Computed properties of Au3TaSe3S (R3m)

Au3TaSe3S was built from Cu3NbSe4 (P-43m) by replacing Cu by Au, then replacing 25% of the Se by S in an ordered pattern, then replacing Nb by Ta.

Method
We optimised the atoms and lattice with plane-wave PBE in our DFT code, keeping the symmetry. We then ran the hybrid PBE0@PBE (GPAW) and RPBE (GPAW) on the result. For comparison we relaxed it with the machine-learned potential SevenNet-l3i5.

Computing times, on virtual CPUs of a shared Intel Xeon (Granite Rapids) server
Method | k-points | One run
PBE (our DFT code) | 4×4×4 | not given
RPBE (GPAW) | 4×4×4 | 83 s on 2 CPUs
SCAN (VASP) | 4×4×4 | not given
PBE0@PBE (GPAW) | 3×3×3 | 2.3 min on 2 CPUs
SevenNet-l3i5 | n/a | under 1 s on 1 CPU
One run is the wall time to compute the 8-atom cell from scratch, at fixed geometry with those k-points, plus any analysis of its bands, orbitals and charges, which differs between methods.

The PBE0@PBE k-mesh misses a band edge, which was reached by a step of 0.42 eV along the PBE bands. The formation energy's elemental references include the S8 molecule.

Properties
Property | Method and value
Band gap (eV) | PBE gives 0.36, PBE0@PBE gives 1.84, RPBE gives 0.51
Formation energy (eV/atom) | PBE gives −0.354, SevenNet-l3i5 gives −0.393
Volume per atom (Å³) | PBE gives 28.41, SevenNet-l3i5 gives 30.41
Bulk modulus (GPa) | PBE gives 31
Harmonic-mean electron mass (m_e) | PBE gives 0.185
Harmonic-mean hole mass (m_e) | PBE gives 0.46

In PBE the gap is indirect; the valence edge is mainly Se p and Au d.

Stability
At 0 K, PBE finds no imaginary vibration at the zone centre, though SevenNet-l3i5 finds a vibration that is very soft or unstable.

Structure
The crystal is trigonal (R3m). Its primitive cell in POSCAR format:
Au3TaSe3S
1.0
6.1035 0.0646 0.0646
0.0646 6.1035 0.0646
0.0646 0.0646 6.1035
Au S Se Ta
3 1 3 1
Direct
0.5013 0.0034 0.0034
0.0034 0.0034 0.5013
0.0034 0.5013 0.0034
0.2178 0.2178 0.2178
0.7636 0.7636 0.2468
0.7636 0.2468 0.7636
0.2468 0.7636 0.7636
0.9999 0.9999 0.9999